Relaxed structures: Nd2O3

In Nd2O3, every Nd atom was replaced by La, Sm, Eu or Gd. Each began in the structure of Nd2O3, and the atoms and the lattice relaxed within its symmetry.

Nd2O3 (P-3m1), spin-polarized, relaxed in PBEsol (VASP):
{"group": "P-3m1", "cell": {"a": 3.754, "c": 5.958}, "sites": [["Nd", "2d", "1/3", "2/3", 0.2449], ["O", "1a", 0, 0, 0], ["O", "2d", "1/3", "2/3", 0.6447]]}

Sm2O3 (P-3m1), held on the lattice of Nd2O3, spin-polarized, relaxed in PBEsol (VASP):
{"group": "P-3m1", "cell": {"a": 3.771, "c": 5.88}, "sites": [["O", "1a", 0, 0, 0], ["O", "2d", "1/3", "2/3", 0.6459], ["Sm", "2d", "1/3", "2/3", 0.2455]]}
